Relaxed structures: In3Ga2P5

Biaxial strain was applied to In3Ga2P5 in the (0001) plane. Positive strain is tensile. Indices refer to the conventional cell of the ordered crystal (R3m). On the cubic axes of the simpler crystal in which Ga and In aren't told apart, (0001) is of the type {111}. The atoms and the rest of the lattice relaxed, so that the only stress is the imposed one.

In3Ga2P5 (R3m), relaxed in PBEsol (VASP):
{"group": "R3m", "cell": {"a": 4.031, "c": 49.567}, "sites": [["Ga", "3a", 0, 0, 0.3993], ["Ga", "3a", 0, 0, 0.6008], ["In", "3a", 0, 0, 0.0002], ["In", "3a", 0, 0, 0.2017], ["In", "3a", 0, 0, 0.7986], ["P", "3a", 0, 0, 0.0516], ["P", "3a", 0, 0, 0.2531], ["P", "3a", 0, 0, 0.4467], ["P", "3a", 0, 0, 0.6482], ["P", "3a", 0, 0, 0.8497]]}

In3Ga2P5 (R3m), -1.5% biaxial strain in the (0001) plane, relaxed in PBEsol (VASP):
{"group": "R3m", "cell": {"a": 3.97, "c": 49.974}, "sites": [["Ga", "3a", 0, 0, 0.3994], ["Ga", "3a", 0, 0, 0.601], ["In", "3a", 0, 0, 0.0005], ["In", "3a", 0, 0, 0.2021], ["In", "3a", 0, 0, 0.7989], ["P", "3a", 0, 0, 0.0514], ["P", "3a", 0, 0, 0.253], ["P", "3a", 0, 0, 0.4464], ["P", "3a", 0, 0, 0.6479], ["P", "3a", 0, 0, 0.8494]]}

In3Ga2P5 (R3m), -3% biaxial strain in the (0001) plane, relaxed in PBEsol (VASP):
{"group": "R3m", "cell": {"a": 3.91, "c": 50.41}, "sites": [["Ga", "3a", 0, 0, 0.3996], ["Ga", "3a", 0, 0, 0.6012], ["In", "3a", 0, 0, 0.0009], ["In", "3a", 0, 0, 0.2025], ["In", "3a", 0, 0, 0.7992], ["P", "3a", 0, 0, 0.0511], ["P", "3a", 0, 0, 0.2528], ["P", "3a", 0, 0, 0.446], ["P", "3a", 0, 0, 0.6476], ["P", "3a", 0, 0, 0.8491]]}

In3Ga2P5 (R3m), -4.5% biaxial strain in the (0001) plane, relaxed in PBEsol (VASP):
{"group": "R3m", "cell": {"a": 3.849, "c": 50.855}, "sites": [["Ga", "3a", 0, 0, 0.3997], ["Ga", "3a", 0, 0, 0.6014], ["In", "3a", 0, 0, 0.0012], ["In", "3a", 0, 0, 0.2029], ["In", "3a", 0, 0, 0.7995], ["P", "3a", 0, 0, 0.0509], ["P", "3a", 0, 0, 0.2526], ["P", "3a", 0, 0, 0.4456], ["P", "3a", 0, 0, 0.6473], ["P", "3a", 0, 0, 0.8488]]}

In3Ga2P5 (R3m), -4.5% biaxial strain in the (0001) plane, other dimensions held, relaxed in PBEsol (VASP):
{"group": "R3m", "cell": {"a": 3.849, "c": 49.567}, "sites": [["Ga", "3a", 0, 0, 0.3994], ["Ga", "3a", 0, 0, 0.6011], ["In", "3a", 0, 0, 0.001], ["In", "3a", 0, 0, 0.2027], ["In", "3a", 0, 0, 0.7993], ["P", "3a", 0, 0, 0.0512], ["P", "3a", 0, 0, 0.2529], ["P", "3a", 0, 0, 0.4458], ["P", "3a", 0, 0, 0.6475], ["P", "3a", 0, 0, 0.8491]]}
